Relaxed structures: CdS

Biaxial strain was applied to CdS in the (001) plane. Positive strain is tensile. The atoms and the rest of the lattice relaxed, so that the only stress is the imposed one.

CdS (F-43m), relaxed in PBEsol (VASP):
{"group": "F-43m", "cell": {"a": 5.833}, "sites": [["Cd", "4a", 0, 0, 0], ["S", "4d", 0.25, 0.25, 0.75]]}

CdS (F-43m), relaxed in WC (Quantum ESPRESSO):
{"group": "F-43m", "cell": {"a": 5.828}, "sites": [["Cd", "4a", 0, 0, 0], ["S", "4d", 0.25, 0.25, 0.75]]}

CdS (F-43m), relaxed in PBEsol+D3 (SIESTA):
{"group": "F-43m", "cell": {"a": 5.79}, "sites": [["Cd", "4a", 0, 0, 0], ["S", "4d", 0.25, 0.25, 0.75]]}

CdS (F-43m), -1.2% biaxial strain in the (001) plane, relaxed in PBEsol (VASP):
{"group": "I-4m2", "cell": {"a": 4.075, "c": 5.936}, "sites": [["Cd", "2a", 0, 0, 0], ["S", "2d", 0, 0.5, 0.75]]}

CdS (F-43m), -1.2% biaxial strain in the (001) plane, relaxed in WC (Quantum ESPRESSO):
{"group": "I-4m2", "cell": {"a": 4.072, "c": 5.93}, "sites": [["Cd", "2a", 0, 0, 0], ["S", "2d", 0, 0.5, 0.75]]}

CdS (F-43m), -1.2% biaxial strain in the (001) plane, relaxed in PBEsol+D3 (SIESTA):
{"group": "I-4m2", "cell": {"a": 4.045, "c": 5.894}, "sites": [["Cd", "2a", 0, 0, 0], ["S", "2d", 0, 0.5, 0.75]]}

CdS (F-43m), +1.2% biaxial strain in the (001) plane, relaxed in PBEsol (VASP):
{"group": "I-4m2", "cell": {"a": 4.174, "c": 5.727}, "sites": [["Cd", "2a", 0, 0, 0], ["S", "2d", 0, 0.5, 0.75]]}

CdS (F-43m), +1.2% biaxial strain in the (001) plane, relaxed in WC (Quantum ESPRESSO):
{"group": "I-4m2", "cell": {"a": 4.171, "c": 5.721}, "sites": [["Cd", "2a", 0, 0, 0], ["S", "2c", 0, 0.5, 0.25]]}

CdS (F-43m), +1.2% biaxial strain in the (001) plane, relaxed in PBEsol+D3 (SIESTA):
{"group": "I-4m2", "cell": {"a": 4.144, "c": 5.681}, "sites": [["Cd", "2a", 0, 0, 0], ["S", "2d", 0, 0.5, 0.75]]}

CdS (F-43m), +2.4% biaxial strain in the (001) plane, relaxed in PBEsol (VASP):
{"group": "I-4m2", "cell": {"a": 4.223, "c": 5.619}, "sites": [["Cd", "2a", 0, 0, 0], ["S", "2d", 0, 0.5, 0.75]]}

CdS (F-43m), +2.4% biaxial strain in the (001) plane, relaxed in WC (Quantum ESPRESSO):
{"group": "I-4m2", "cell": {"a": 4.22, "c": 5.616}, "sites": [["Cd", "2a", 0, 0, 0], ["S", "2d", 0, 0.5, 0.75]]}

CdS (F-43m), +2.4% biaxial strain in the (001) plane, relaxed in PBEsol+D3 (SIESTA):
{"group": "I-4m2", "cell": {"a": 4.193, "c": 5.566}, "sites": [["Cd", "2a", 0, 0, 0], ["S", "2d", 0, 0.5, 0.75]]}

CdS (F-43m), +2.4% biaxial strain in the (001) plane, other dimensions held, relaxed in PBEsol (VASP):
{"group": "I-4m2", "cell": {"a": 4.223, "c": 5.833}, "sites": [["Cd", "2a", 0, 0, 0], ["S", "2d", 0, 0.5, 0.75]]}

CdS (F-43m), +2.4% biaxial strain in the (001) plane, other dimensions held, relaxed in WC (Quantum ESPRESSO):
{"group": "I-4m2", "cell": {"a": 4.22, "c": 5.828}, "sites": [["Cd", "2a", 0, 0, 0], ["S", "2d", 0, 0.5, 0.75]]}

CdS (F-43m), +2.4% biaxial strain in the (001) plane, other dimensions held, relaxed in PBEsol+D3 (SIESTA):
{"group": "I-4m2", "cell": {"a": 4.193, "c": 5.79}, "sites": [["Cd", "2a", 0, 0, 0], ["S", "2d", 0, 0.5, 0.75]]}
